Relaxed structures: InAl3P2Sb2

In InAl3P2Sb2, one Sb atom in 8 (next to 4 Al) was replaced by Se, Sn or Bi. All runs used one cell of 32 atoms, in which the atoms and the lattice relaxed.

InAl3P2Sb2 (R3m), relaxed in r2SCAN+D3(BJ):
{"group": "R3m", "cell": {"a": 4.178, "c": 40.882}, "sites": [["Al", "3a", 0, 0, 0.2481], ["Al", "3a", 0, 0, 0.5075], ["Al", "3a", 0, 0, 0.752], ["In", "3a", 0, 0, 0.993], ["P", "3a", 0, 0, 0.3056], ["P", "3a", 0, 0, 0.5654], ["Sb", "3a", 0, 0, 0.0616], ["Sb", "3a", 0, 0, 0.8167]]}

Se substituting for Sb (next to 4 Al) in InAl3P2Sb2 (R3m), 1 in 8, relaxed in r2SCAN:
{"group": "R3m", "cell": {"a": 8.387, "c": 40.663}, "sites": [["Al", "3a", 0, 0, 0.2468], ["Al", "3a", 0, 0, 0.5086], ["Al", "3a", 0, 0, 0.7542], ["Al", "9b", 0.0009, 0.5005, 0.7518], ["Al", "9b", 0.0016, 0.5008, 0.2474], ["Al", "9b", 0.0017, 0.5008, 0.5076], ["In", "3a", 0, 0, 0.992], ["In", "9b", 0.1674, 0.3348, 0.3257], ["P", "3a", 0, 0, 0.3054], ["P", "3a", 0, 0, 0.5661], ["P", "9b", 0.0032, 0.5016, 0.5653], ["P", "9b", 0.1668, 0.3336, 0.6388], ["Sb", "3a", 0, 0, 0.0613], ["Sb", "9b", 0.1678, 0.3356, 0.1501], ["Sb", "9b", 0.1679, 0.3359, 0.3958], ["Se", "3a", 0, 0, 0.8183]]}

Se substituting for Sb (next to 4 Al) in InAl3P2Sb2 (R3m), 1 in 8, relaxed in PBEsol:
{"group": "R3m", "cell": {"a": 8.358, "c": 40.487}, "sites": [["Al", "3a", 0, 0, 0.2456], ["Al", "3a", 0, 0, 0.4911], ["Al", "3a", 0, 0, 0.7535], ["Al", "9b", 0.167, 0.3341, 0.5816], ["Al", "9b", 0.1674, 0.3348, 0.0861], ["Al", "9b", 0.1677, 0.3353, 0.8256], ["In", "3a", 0, 0, 0.0081], ["In", "9b", 0.0015, 0.5007, 0.0078], ["P", "3a", 0, 0, 0.4334], ["P", "3a", 0, 0, 0.6946], ["P", "9b", 0.0004, 0.5002, 0.6945], ["P", "9b", 0.1683, 0.3366, 0.7677], ["Sb", "3a", 0, 0, 0.9389], ["Sb", "9b", 0.0027, 0.5013, 0.1832], ["Sb", "9b", 0.0027, 0.5014, 0.9378], ["Se", "3a", 0, 0, 0.1816]]}

Se substituting for Sb (next to 4 Al) in InAl3P2Sb2 (R3m), 1 in 8, relaxed in r2SCAN+D3(BJ):
{"group": "R3m", "cell": {"a": 8.344, "c": 40.471}, "sites": [["Al", "3a", 0, 0, 0.0086], ["Al", "3a", 0, 0, 0.2544], ["Al", "3a", 0, 0, 0.7466], ["Al", "9b", 0.0008, 0.5004, 0.2518], ["Al", "9b", 0.0015, 0.5007, 0.7473], ["Al", "9b", 0.0019, 0.5009, 0.0076], ["In", "3a", 0, 0, 0.492], ["In", "9b", 0.1674, 0.3347, 0.8257], ["P", "3a", 0, 0, 0.0662], ["P", "3a", 0, 0, 0.8053], ["P", "9b", 0.0033, 0.5016, 0.0653], ["P", "9b", 0.1668, 0.3336, 0.1388], ["Sb", "3a", 0, 0, 0.5612], ["Sb", "9b", 0.1678, 0.3356, 0.6501], ["Sb", "9b", 0.1681, 0.3361, 0.8957], ["Se", "3a", 0, 0, 0.3183]]}

Sn substituting for Sb (next to 4 Al) in InAl3P2Sb2 (R3m), 1 in 8, spin-polarized, relaxed in r2SCAN:
{"group": "R3m", "cell": {"a": 8.362, "c": 41.389}, "sites": [["Al", "3a", 0, 0, 0.0077], ["Al", "3a", 0, 0, 0.2517], ["Al", "3a", 0, 0, 0.7487], ["Al", "9b", 0.0036, 0.5018, 0.0085], ["Al", "9b", 0.1667, 0.3334, 0.0818], ["Al", "9b", 0.1669, 0.3339, 0.5852], ["In", "3a", 0, 0, 0.493], ["In", "9b", 0.001, 0.5005, 0.493], ["P", "3a", 0, 0, 0.0652], ["P", "3a", 0, 0, 0.8054], ["P", "9b", 0.0003, 0.5001, 0.8055], ["P", "9b", 0.1672, 0.3345, 0.3991], ["Sb", "3a", 0, 0, 0.5614], ["Sb", "9b", 0.0003, 0.5001, 0.561], ["Sb", "9b", 0.001, 0.5005, 0.3164], ["Sn", "3a", 0, 0, 0.3149]]}

Sn substituting for Sb (next to 4 Al) in InAl3P2Sb2 (R3m), 1 in 8, spin-polarized, relaxed in PBEsol:
{"group": "R3m", "cell": {"a": 8.33, "c": 41.25}, "sites": [["Al", "3a", 0, 0, 0.0078], ["Al", "3a", 0, 0, 0.2516], ["Al", "3a", 0, 0, 0.7485], ["Al", "9b", 0.0046, 0.5023, 0.0087], ["Al", "9b", 0.1667, 0.3334, 0.0817], ["Al", "9b", 0.1669, 0.3338, 0.5853], ["In", "3a", 0, 0, 0.4929], ["In", "9b", 0.0011, 0.5005, 0.4929], ["P", "3a", 0, 0, 0.0654], ["P", "3a", 0, 0, 0.8054], ["P", "9b", 0.0004, 0.5002, 0.8056], ["P", "9b", 0.1672, 0.3344, 0.3994], ["Sb", "3a", 0, 0, 0.5612], ["Sb", "9b", 0.0004, 0.5002, 0.5608], ["Sb", "9b", 0.0016, 0.5008, 0.3165], ["Sn", "3a", 0, 0, 0.3147]]}

Sn substituting for Sb (next to 4 Al) in InAl3P2Sb2 (R3m), 1 in 8, spin-polarized, relaxed in r2SCAN+D3(BJ):
{"group": "R3m", "cell": {"a": 8.32, "c": 41.212}, "sites": [["Al", "3a", 0, 0, 0.2486], ["Al", "3a", 0, 0, 0.5078], ["Al", "3a", 0, 0, 0.7517], ["Al", "9b", 0.0038, 0.5019, 0.5086], ["Al", "9b", 0.1667, 0.3334, 0.5818], ["Al", "9b", 0.1669, 0.3338, 0.0853], ["In", "3a", 0, 0, 0.993], ["In", "9b", 0.001, 0.5005, 0.993], ["P", "3a", 0, 0, 0.3054], ["P", "3a", 0, 0, 0.5653], ["P", "9b", 0.0003, 0.5001, 0.3055], ["P", "9b", 0.1672, 0.3344, 0.8992], ["Sb", "3a", 0, 0, 0.0614], ["Sb", "9b", 0.0004, 0.5002, 0.0609], ["Sb", "9b", 0.0011, 0.5006, 0.8164], ["Sn", "3a", 0, 0, 0.8148]]}

Bi substituting for Sb (next to 4 Al) in InAl3P2Sb2 (R3m), 1 in 8, relaxed in r2SCAN:
{"group": "R3m", "cell": {"a": 8.41, "c": 41.142}, "sites": [["Al", "3a", 0, 0, 0.2485], ["Al", "3a", 0, 0, 0.5076], ["Al", "3a", 0, 0, 0.7504], ["Al", "9b", 0.0001, 0.5001, 0.2483], ["Al", "9b", 0.0004, 0.5002, 0.7521], ["Al", "9b", 0.1688, 0.3375, 0.8412], ["Bi", "3a", 0, 0, 0.8163], ["In", "3a", 0, 0, 0.993], ["In", "9b", 0.0005, 0.5002, 0.9929], ["P", "3a", 0, 0, 0.3056], ["P", "3a", 0, 0, 0.5653], ["P", "9b", 0.0001, 0.5, 0.3056], ["P", "9b", 0.167, 0.334, 0.8989], ["Sb", "3a", 0, 0, 0.0617], ["Sb", "9b", 0.0017, 0.5009, 0.0614], ["Sb", "9b", 0.1668, 0.3336, 0.1501]]}

Bi substituting for Sb (next to 4 Al) in InAl3P2Sb2 (R3m), 1 in 8, relaxed in PBEsol:
{"group": "R3m", "cell": {"a": 8.383, "c": 40.986}, "sites": [["Al", "3a", 0, 0, 0.2516], ["Al", "3a", 0, 0, 0.7497], ["Al", "3a", 0, 0, 0.9923], ["Al", "9b", 0.0042, 0.5021, 0.9919], ["Al", "9b", 0.1667, 0.3334, 0.5852], ["Al", "9b", 0.1669, 0.3339, 0.0813], ["Bi", "3a", 0, 0, 0.6838], ["In", "3a", 0, 0, 0.5072], ["In", "9b", 0.1669, 0.3339, 0.8406], ["P", "3a", 0, 0, 0.1943], ["P", "3a", 0, 0, 0.9344], ["P", "9b", 0.0007, 0.5003, 0.9341], ["P", "9b", 0.1667, 0.3334, 0.5276], ["Sb", "3a", 0, 0, 0.4386], ["Sb", "9b", 0.0002, 0.5001, 0.6832], ["Sb", "9b", 0.1677, 0.3353, 0.7721]]}

Bi substituting for Sb (next to 4 Al) in InAl3P2Sb2 (R3m), 1 in 8, relaxed in r2SCAN+D3(BJ):
{"group": "R3m", "cell": {"a": 8.369, "c": 40.957}, "sites": [["Al", "3a", 0, 0, 0.2496], ["Al", "3a", 0, 0, 0.4924], ["Al", "3a", 0, 0, 0.7516], ["Al", "9b", 0.0042, 0.5021, 0.492], ["Al", "9b", 0.1667, 0.3334, 0.0851], ["Al", "9b", 0.1669, 0.3338, 0.5813], ["Bi", "3a", 0, 0, 0.1838], ["In", "3a", 0, 0, 0.007], ["In", "9b", 0.1669, 0.3338, 0.3404], ["P", "3a", 0, 0, 0.4346], ["P", "3a", 0, 0, 0.6944], ["P", "9b", 0.0007, 0.5003, 0.4343], ["P", "9b", 0.1667, 0.3334, 0.0277], ["Sb", "3a", 0, 0, 0.9384], ["Sb", "9b", 0.0003, 0.5001, 0.1832], ["Sb", "9b", 0.1676, 0.3351, 0.272]]}
